Computed properties of LaCu2Zn2B (P4/mmm)

This crystal was built from LaRh2Zn2B (P4/mmm) by replacing Rh by Cu.

How was it computed?
Our DFT code relaxed the cell in r2SCAN, with our DFT code's soft PAW datasets, plane waves to 500 eV, Gaussian smearing of 0.1 eV. A copy was also relaxed with the hybrid HSE06 (our DFT code).

Computing times, on virtual CPUs of a shared AMD EPYC server
Method | k-points | One run
r2SCAN (our DFT code) | 10×10×7 | 45 s on 1 CPU
LAK (VASP) | 10×10×7 | not given
HSE06 (our DFT code) | 8×8×6 | 46 s on 4 CPUs
HSE12s (our DFT code) | 8×8×6 | 48 s on 4 CPUs
One run is the wall time to compute the 6-atom cell from scratch, at fixed geometry with those k-points, plus any analysis of its bands, orbitals and charges, which differs between methods.

A machine-learned potential finds that this structure, once disturbed, distorts and gains at least 35 meV per atom. The plasma energy is the unscreened one, from the bands' slopes on the Fermi surface, which was sampled on a fine grid of its own, and not on the k-mesh. It is not the plasmon's energy, which is shifted by transitions between bands. Among metals that have been measured, Drude fits to optical data mostly come within 10% of such values for simple and noble metals. They are up to about 40% lower for transition metals and their compounds, and lower still for strongly correlated ones. The mean over directions is a root mean square, and can be far from the value in any one direction: here the values in the basal plane and along c differ by a factor of up to 1.6. The product ρλ of resistivity and mean free path follows from the Fermi surface alone, which was sampled on a fine grid of its own, and not on the k-mesh. It assumes one mean free path λ for all electrons, and gives neither ρ nor λ by itself. The smaller it is, the less resistivity a thin film's or wire's surfaces add. As a guide to real films it is rough: among metals that have been measured, fits to resistivity against thickness match it for some, and are larger for most, at times tenfold. The mean over directions is a harmonic one, and can be far from the value in any one direction: here the values in the basal plane and along c differ by a factor of up to 2.1. HSE06 tends to make a metal's bands too wide and its moments too large, so a GGA is often nearer to measurement.

Where are the atoms?
The crystal is tetragonal, P4/mmm (No. 123), with a = 4.095 Å, c = 5.647 Å. Its sites are B 1b (0, 0, 1/2); Zn 2h (1/2, 1/2, 0.237); Cu 2e (0, 1/2, 1/2); La 1a (0, 0, 0).

What is known of its stability?
At 0 K, PBEsol in our DFT code finds it unstable, with imaginary vibration at the zone centre (down to 89i cm⁻¹).

What does the calculation predict?
Property | Method and value
Formation energy (eV/atom) | r2SCAN gives −0.120, HSE06 gives −0.088
Volume per atom (Å³) | r2SCAN gives 15.78, HSE06 gives 16.11
Drude plasma energy (mean over directions), in eV | r2SCAN gives 4.09
Resistivity times mean free path, ρλ (mean over directions), in 10⁻¹⁶ Ω m² | r2SCAN gives 13.6

It has no band gap in r2SCAN. It has none in HSE06 or HSE12s either.